Relaxed structures: NiCu5

In NiCu5 at 5 GPa, every Ni atom was replaced by Co, Ru or Pt. Each began in the structure of NiCu5, and the atoms and the lattice relaxed at 5 GPa within its symmetry.

NiCu5 (Cmmm), at 5 GPa, relaxed in PBEsol (our DFT code):
{"group": "Cmmm", "cell": {"a": 3.533, "b": 10.5, "c": 3.503}, "sites": [["Cu", "2c", 0, 0.5, 0.5], ["Cu", "4i", 0, 0.3341, 0], ["Cu", "4j", 0, 0.1655, 0.5], ["Ni", "2a", 0, 0, 0]]}

NiCu5 (Cmmm), at 5 GPa, relaxed in AM05 (SIESTA):
{"group": "Cmmm", "cell": {"a": 3.518, "b": 10.47, "c": 3.492}, "sites": [["Cu", "2c", 0, 0.5, 0.5], ["Cu", "4i", 0, 0.334, 0], ["Cu", "4j", 0, 0.1657, 0.5], ["Ni", "2a", 0, 0, 0]]}

CoCu5 (Cmmm), at 5 GPa, spin-polarized, relaxed in PBEsol (our DFT code):
{"group": "Cmmm", "cell": {"a": 3.547, "b": 10.481, "c": 3.509}, "sites": [["Co", "2a", 0, 0, 0], ["Cu", "2c", 0, 0.5, 0.5], ["Cu", "4i", 0, 0.3341, 0], ["Cu", "4j", 0, 0.1657, 0.5]]}

CoCu5 (Cmmm), at 5 GPa, spin-polarized, relaxed in r2SCAN (our DFT code):
{"group": "Cmmm", "cell": {"a": 3.579, "b": 10.542, "c": 3.554}, "sites": [["Co", "2a", 0, 0, 0], ["Cu", "2c", 0, 0.5, 0.5], ["Cu", "4i", 0, 0.3333, 0], ["Cu", "4j", 0, 0.1667, 0.5]]}

CoCu5 (Cmmm), at 5 GPa, spin-polarized, relaxed in HSE06 (our DFT code) (doubtful):
{"group": "Cmmm", "cell": {"a": 3.478, "b": 11.025, "c": 3.663}, "sites": [["Co", "2a", 0, 0, 0], ["Cu", "2c", 0, 0.5, 0.5], ["Cu", "4i", 0, 0.3338, 0], ["Cu", "4j", 0, 0.1689, 0.5]]}

CoCu5 (Cmmm), at 5 GPa, spin-polarized, relaxed in AM05 (SIESTA):
{"group": "Cmmm", "cell": {"a": 3.535, "b": 10.453, "c": 3.495}, "sites": [["Co", "2a", 0, 0, 0], ["Cu", "2c", 0, 0.5, 0.5], ["Cu", "4i", 0, 0.3339, 0], ["Cu", "4j", 0, 0.1659, 0.5]]}

RuCu5 (Cmmm), at 5 GPa, relaxed in PBEsol (our DFT code):
{"group": "Cmmm", "cell": {"a": 3.639, "b": 10.493, "c": 3.609}, "sites": [["Cu", "2c", 0, 0.5, 0.5], ["Cu", "4i", 0, 0.3303, 0], ["Cu", "4j", 0, 0.1693, 0.5], ["Ru", "2a", 0, 0, 0]]}

RuCu5 (Cmmm), at 5 GPa, relaxed in r2SCAN (our DFT code):
{"group": "Cmmm", "cell": {"a": 3.65, "b": 10.536, "c": 3.623}, "sites": [["Cu", "2c", 0, 0.5, 0.5], ["Cu", "4i", 0, 0.3301, 0], ["Cu", "4j", 0, 0.1694, 0.5], ["Ru", "2a", 0, 0, 0]]}

RuCu5 (Cmmm), at 5 GPa, relaxed in HSE06 (our DFT code):
{"group": "Cmmm", "cell": {"a": 3.693, "b": 10.775, "c": 3.59}, "sites": [["Cu", "2c", 0, 0.5, 0.5], ["Cu", "4i", 0, 0.3316, 0], ["Cu", "4j", 0, 0.1694, 0.5], ["Ru", "2a", 0, 0, 0]]}

RuCu5 (Cmmm), at 5 GPa, relaxed in AM05 (SIESTA):
{"group": "Cmmm", "cell": {"a": 3.637, "b": 10.41, "c": 3.607}, "sites": [["Cu", "2c", 0, 0.5, 0.5], ["Cu", "4i", 0, 0.3305, 0], ["Cu", "4j", 0, 0.1693, 0.5], ["Ru", "2a", 0, 0, 0]]}

PtCu5 (Cmmm), at 5 GPa, relaxed in PBEsol (our DFT code):
{"group": "Cmmm", "cell": {"a": 3.639, "b": 10.681, "c": 3.614}, "sites": [["Cu", "2c", 0, 0.5, 0.5], ["Cu", "4i", 0, 0.3292, 0], ["Cu", "4j", 0, 0.1704, 0.5], ["Pt", "2a", 0, 0, 0]]}

PtCu5 (Cmmm), at 5 GPa, relaxed in r2SCAN (our DFT code):
{"group": "Cmmm", "cell": {"a": 3.654, "b": 10.719, "c": 3.63}, "sites": [["Cu", "2c", 0, 0.5, 0.5], ["Cu", "4i", 0, 0.3291, 0], ["Cu", "4j", 0, 0.1706, 0.5], ["Pt", "2a", 0, 0, 0]]}

PtCu5 (Cmmm), at 5 GPa, relaxed in HSE06 (our DFT code):
{"group": "Cmmm", "cell": {"a": 3.7, "b": 10.756, "c": 3.667}, "sites": [["Cu", "2c", 0, 0.5, 0.5], ["Cu", "4i", 0, 0.3298, 0], ["Cu", "4j", 0, 0.1695, 0.5], ["Pt", "2a", 0, 0, 0]]}

PtCu5 (Cmmm), at 5 GPa, relaxed in AM05 (SIESTA):
{"group": "Cmmm", "cell": {"a": 3.633, "b": 10.595, "c": 3.613}, "sites": [["Cu", "2c", 0, 0.5, 0.5], ["Cu", "4i", 0, 0.3293, 0], ["Cu", "4j", 0, 0.1704, 0.5], ["Pt", "2a", 0, 0, 0]]}
